Relaxed structures: Cd2HgZnS4

In Cd2HgZnS4, one S atom in 16 (next to 2 Cd and 2 Hg) was replaced by N, P or Te. All runs used one cell of 32 atoms, in which the atoms and the lattice relaxed.

N substituting for S (next to 2 Cd and 2 Hg) in Cd2HgZnS4 (P-4m2), 1 in 16, relaxed in r2SCAN (VASP):
32
Lattice="0 8.0251 0 -7.9985 0 0 3.9992 4.0125 11.6444" pbc="T T T"
Zn -3.999 3.994 0.072
Zn -3.999 8.044 0.072
S -6.023 3.981 1.286
S -1.975 3.981 1.286
S -6.023 8.057 1.286
S -1.975 8.057 1.286
Cd -6.04 6.019 2.787
Cd -1.958 6.019 2.787
Cd -6.181 2.006 2.912
Cd -1.817 2.006 2.912
N 0 2.006 4.16
S -3.999 2.006 4.267
S -3.999 6.019 4.29
S 0 6.019 4.379
Hg 0 3.673 5.552
Hg 0 8.365 5.552
Hg -3.999 3.997 5.867
Hg -3.999 8.041 5.867
S -1.915 3.995 7.32
S 1.915 3.995 7.32
S -1.915 8.043 7.32
S 1.915 8.043 7.32
Cd -1.958 6.019 8.836
Cd 1.958 6.019 8.836
Cd -1.978 10.031 8.886
Cd 1.978 10.031 8.886
S -3.999 6.019 10.355
S 0 6.019 10.442
S -3.999 10.031 10.409
S 0 10.031 10.48
Zn 3.999 4.028 11.643
Zn 3.999 8.009 11.643

N substituting for S (next to 2 Cd and 2 Hg) in Cd2HgZnS4 (P-4m2), 1 in 16, relaxed in PBEsol (VASP):
32
Lattice="0 7.9686 0 -7.9392 0 0 3.9696 3.9843 11.5404" pbc="T T T"
Zn 0 0.013 0.001
Zn 0 3.971 0.001
Zn -3.97 3.966 0.066
Zn -3.97 7.987 0.066
S -5.977 3.951 1.28
S -1.962 3.951 1.28
S -5.977 8.002 1.28
S -1.962 8.002 1.28
Cd -5.998 5.976 2.764
Cd -1.941 5.976 2.764
Cd -6.144 1.992 2.892
Cd -1.795 1.992 2.892
N 0 1.992 4.14
S -3.97 1.992 4.224
S -3.97 5.976 4.255
S 0 5.976 4.344
Hg 0 3.661 5.513
Hg 0 8.292 5.513
Hg -3.97 3.965 5.806
Hg -3.97 7.988 5.806
S -1.903 3.967 7.251
S 1.903 3.967 7.251
S -1.903 7.986 7.251
S 1.903 7.986 7.251
Cd -1.948 5.976 8.752
Cd 1.948 5.976 8.752
Cd -1.966 9.961 8.801
Cd 1.966 9.961 8.801
S -3.97 5.976 10.261
S 0 5.976 10.339
S -3.97 9.961 10.312
S 0 9.961 10.378

P substituting for S (next to 2 Cd and 2 Hg) in Cd2HgZnS4 (P-4m2), 1 in 16, spin-polarized, relaxed in r2SCAN (VASP):
32
Lattice="0 8.0545 0 -8.0808 0 0 4.0404 4.0272 11.8017" pbc="T T T"
Zn 0 4.036 0.007
Zn 0 8.045 0.007
S -6.051 4.051 1.239
S -2.03 4.051 1.239
S -6.051 8.031 1.239
S -2.03 8.031 1.239
Cd -6.047 2.014 2.761
Cd -2.034 2.014 2.761
Cd -6.088 6.041 2.83
Cd -1.993 6.041 2.83
P 0 2.014 4.246
S -4.04 2.014 4.335
S -4.04 6.041 4.331
S 0 6.041 4.41
Hg 0 3.851 5.855
Hg -4.04 4.031 5.925
Hg -4.04 8.051 5.925
Hg 0 8.231 5.855
S -2.007 4.048 7.479
S 2.007 4.048 7.479
S -2.007 8.033 7.479
S 2.007 8.033 7.479
Cd -2.016 6.041 9.042
Cd 2.016 6.041 9.042
Cd -2.034 10.068 8.991
Cd 2.034 10.068 8.991
S -4.04 10.068 10.549
S 0 10.068 10.518
S -4.04 6.041 10.577
S 0 6.041 10.581
Zn 0 8.081 11.792
Zn 0 12.055 11.792

P substituting for S (next to 2 Cd and 2 Hg) in Cd2HgZnS4 (P-4m2), 1 in 16, spin-polarized, relaxed in PBEsol (VASP):
32
Lattice="0 8.0027 0 -8.0178 0 0 4.0089 4.0014 11.6948" pbc="T T T"
Zn 0 4.01 0.012
Zn 0 7.994 0.012
S -6.002 4.025 1.235
S -2.016 4.025 1.235
S -6.002 7.979 1.235
S -2.016 7.979 1.235
Cd -6.004 2.001 2.738
Cd -2.014 2.001 2.738
Cd -6.044 6.002 2.809
Cd -1.974 6.002 2.809
P 0 2.001 4.215
S -4.009 2.001 4.297
S -4.009 6.002 4.295
S 0 6.002 4.373
Hg 0 3.839 5.808
Hg 0 8.165 5.808
Hg -4.009 4.003 5.865
Hg -4.009 8.002 5.865
S -1.994 4.022 7.408
S 1.994 4.022 7.408
S -1.994 7.982 7.408
S 1.994 7.982 7.408
Cd -2.02 10.003 8.904
Cd 2.02 10.003 8.904
Cd -2.004 6.002 8.955
Cd 2.004 6.002 8.955
S 0 10.003 10.414
S -4.009 6.002 10.48
S 0 6.002 10.476
S -4.009 10.003 10.45
Zn 0 8.028 11.682
Zn 0 11.978 11.682

Te substituting for S (next to 2 Cd and 2 Hg) in Cd2HgZnS4 (P-4m2), 1 in 16, relaxed in r2SCAN (VASP):
32
Lattice="0 8.1828 0 -8.1854 0 0 4.0927 4.0914 11.7337" pbc="T T T"
Zn 0 4.116 0.002
Zn 0 8.159 0.002
S -6.113 4.142 1.192
S -2.072 4.142 1.192
S -6.113 8.132 1.192
S -2.072 8.132 1.192
Cd -6.001 2.046 2.612
Cd -2.184 2.046 2.612
Cd -6.152 6.137 2.798
Cd -2.033 6.137 2.798
S -4.093 2.046 4.292
Te 0 2.046 4.31
S -4.093 6.137 4.292
S 0 6.137 4.318
Hg -4.093 4.093 5.838
Hg -4.093 8.181 5.838
Hg 0 4.205 6.032
Hg 0 8.069 6.032
S -2.103 4.129 7.481
S 2.103 4.129 7.481
S -2.103 8.145 7.481
S 2.103 8.145 7.481
Cd -2.069 10.228 8.934
Cd 2.069 10.228 8.934
Cd -2.078 6.137 9.033
Cd 2.078 6.137 9.033
S 0 10.228 10.414
S 0 6.137 10.507
S -4.093 10.228 10.487
S -4.093 6.137 10.574
Zn 0 8.226 11.68
Zn 0 12.231 11.68

Te substituting for S (next to 2 Cd and 2 Hg) in Cd2HgZnS4 (P-4m2), 1 in 16, relaxed in PBEsol (VASP):
32
Lattice="0 8.1231 0 -8.1263 0 0 4.0632 4.0616 11.626" pbc="T T T"
Zn 0 4.085 0.013
Zn 0 8.099 0.013
S -6.067 4.112 1.186
S -2.059 4.112 1.186
S -6.067 8.073 1.186
S -2.059 8.073 1.186
Cd -5.954 2.031 2.593
Cd -2.172 2.031 2.593
Cd -6.106 6.092 2.776
Cd -2.02 6.092 2.776
S -4.063 2.031 4.26
Te 0 2.031 4.267
S -4.063 6.092 4.255
S 0 6.092 4.281
Hg -4.063 4.065 5.785
Hg -4.063 8.12 5.785
Hg 0 4.176 5.976
Hg 0 8.009 5.976
S -2.088 4.099 7.408
S 2.088 4.099 7.408
S -2.088 8.086 7.408
S 2.088 8.086 7.408
Cd -2.058 10.154 8.847
Cd 2.058 10.154 8.847
Cd -2.066 6.092 8.946
Cd 2.066 6.092 8.946
S 0 10.154 10.307
S 0 6.092 10.402
S -4.063 10.154 10.391
S -4.063 6.092 10.477
Zn 0 8.165 11.565
Zn 0 12.142 11.565
